Relaxed structures: PtSTe

Sheets with different numbers of (0001) layers were taken from layered PtSTe, stacked as in the bulk. Each sheet stands free in vacuum, and its atoms and in-plane lattice relaxed.

A sheet of PtSTe (P63mc), 1 layer, relaxed in PBE+D3(BJ) (VASP):
3
Lattice="3.535 0 0 -1.7675 3.0614 0 0 0 16.0679" pbc="T T F"
S 0 2.041 6.511
Pt 1.767 1.02 7.798
Te 0 2.041 9.66

A sheet of PtSTe (P63mc), 2 layers, relaxed in PBE+D3(BJ) (VASP):
6
Lattice="3.5973 0 0 -1.7986 3.1153 0 0 0 21.4956" pbc="T T F"
S 0 2.077 6.54
Pt 1.799 1.038 7.818
Te 0 2.077 9.559
S 1.799 1.038 11.941
Pt 0 2.077 13.313
Te 1.799 1.038 15.049

A sheet of PtSTe (P63mc), 3 layers, relaxed in PBE+D3(BJ) (VASP):
9
Lattice="3.6088 0 0 -1.8044 3.1253 0 0 0 26.9233" pbc="T T F"
S 0 2.084 6.556
Pt 1.804 1.042 7.827
Te 0 2.084 9.545
S 1.804 1.042 11.9
Pt 0 2.084 13.315
Te 1.804 1.042 14.989
S 0 2.084 17.393
Pt 1.804 1.042 18.747
Te 0 2.084 20.483

A sheet of PtSTe (P63mc), 5 layers, relaxed in PBE+D3(BJ) (VASP):
15
Lattice="3.616 0 0 -1.808 3.1315 0 0 0 37.7787" pbc="T T F"
S 0 2.088 6.584
Pt 1.808 1.044 7.849
Te 0 2.088 9.562
S 1.808 1.044 11.911
Pt 0 2.088 13.334
Te 1.808 1.044 14.986
S 0 2.088 17.334
Pt 1.808 1.044 18.751
Te 0 2.088 20.412
S 1.808 1.044 22.765
Pt 0 2.088 24.169
Te 1.808 1.044 25.848
S 0 2.088 28.244
Pt 1.808 1.044 29.6
Te 0 2.088 31.324
